Relaxed structures: GeSi2O6

In GeSi2O6, one Si atom in 8 was replaced by Ga or In. All runs used one cell of 36 atoms, in which the atoms and the lattice relaxed.

In substituting for Si in GeSi2O6 (C2), 1 in 8, spin-polarized, relaxed in PBE:
36
Lattice="-0.1337 5.1277 -5.6197 0.0946 -5.0844 -5.5815 -8.9286 0.2008 -0.0314" pbc="T T T"
O -1.974 0.246 -10.989
O -4.595 1.18 -9.638
O -8.01 1.428 -8.994
O -3.163 -1.153 -8.946
Ge -4.366 0.003 -8.38
Ge -0.24 2.374 -8.362
O -5.918 -0.784 -8.027
O -1.6 1.459 -7.747
O -8.255 -1.503 -7.054
O -8.412 3.484 -7.08
O -3.933 0.737 -6.834
Si -6.828 -0.804 -6.654
Si -6.926 4.025 -6.656
Si -2.31 -3.788 -6.494
Si -2.477 1.323 -6.381
O -7.105 0.673 -5.999
O -2.465 -2.315 -5.811
O -2.673 2.763 -5.665
O -6.03 -1.602 -5.493
O -1.784 0.256 -5.362
O -6.36 3.101 -5.42
In -6.312 -3.423 -4.656
Si -2.081 -1.198 -4.683
Si -6.62 1.627 -4.75
Si -2.191 3.911 -4.613
O -5.227 1.115 -4.054
O -0.724 3.532 -3.998
O -0.684 -1.611 -3.944
O -3.306 -1.064 -3.611
O -7.784 1.652 -3.605
Ge -4.541 -0.037 -2.913
Ge -0.073 2.438 -2.781
O -5.755 -1.193 -2.323
O -1.287 1.351 -2.117
O -3.854 0.864 -1.557
O -6.969 0.444 -0.622
